Crystal record: Ni3V2Sb4 (P63/mmc)

The starting structure is that of Cu3V2Sb4 (P63/mmc), with Cu replaced by Ni.

Method
VASP relaxed the atoms and the lattice in PBE, with PBE PAW potentials (V_pv, Ni_pv, Sb), a 520 eV cutoff, Gaussian smearing of 0.1 eV and 4×4×5 k-points along the computed cell's own vectors. The spins are collinear and spin–orbit coupling is left out, so no moment has an orbital part. An atom's moment is the part within a sphere round it, so the atoms' moments needn't add up to the cell's.

Computing times, on virtual CPUs of a shared server
Method | k-points | Work | Runs | Total CPU time
PBE (VASP) | 4×4×5 | 1 cell of 18 atoms, relaxed | 4 | 3.5 h
A total includes any relaxation, mostly from another method's geometry, and further runs for band edges, spin states, other properties or references, whose cells and meshes can differ.

The PBE formation energy is against the pure elements, each relaxed by the same method, and has no fitted corrections. In a test on known compounds, such values lay typically 0.05 eV per atom from measured enthalpies, and over 0.18 in one case of ten. It doesn't show whether the crystal is stable against other compounds.

Structure
The crystal is hexagonal (P63/mmc). Its 18-atom cell in extended XYZ format, in Å:
18
Lattice="8.4058 0 0 -4.2029 7.2796 0 0 0 5.2147" pbc="T T T"
V 0 4.853 1.304
V 4.203 2.427 3.911
V 0 0 2.607
V 0 0 0
Ni 2.101 3.64 2.607
Ni 4.203 0 2.607
Ni -2.101 3.64 2.607
Ni 2.101 3.64 0
Ni 4.203 0 0
Ni -2.101 3.64 0
Sb -2.194 6.12 1.304
Sb 0 2.319 1.304
Sb 2.194 6.12 1.304
Sb 6.397 1.16 3.911
Sb 4.203 4.96 3.911
Sb 2.009 1.16 3.911
Sb 0 4.853 3.911
Sb 4.203 2.427 1.304

Spin moments in μB, in the same order of atoms:
PBE: 0.00 0.00 0.00 0.00 0.00 0.00 0.00 0.00 0.00 0.00 0.00 0.00 0.00 0.00 0.00 0.00 0.00 0.00

Results
Property | Method and value
Net spin moment of the 18-atom cell | PBE gives 0.01 μB
Formation energy | PBE gives −0.147 eV/atom
Volume | PBE gives 17.73 Å³ per atom

In PBE the state given has no atom with a moment of 0.1 μB or more, and no gap or one of under 0.1 eV. Its spins started with sizes of 2.5 μB on V and 1.5 μB on Ni. The crystal was first relaxed from a start with parallel spins, and two other patterns of signs were then tried at that geometry. Both ended with much the same moments as the first. An order that wasn't tried may lie lower. The relaxation kept the symmetry of the atoms and their starting spins. Any distortions of under 0.02 Å were then averaged out.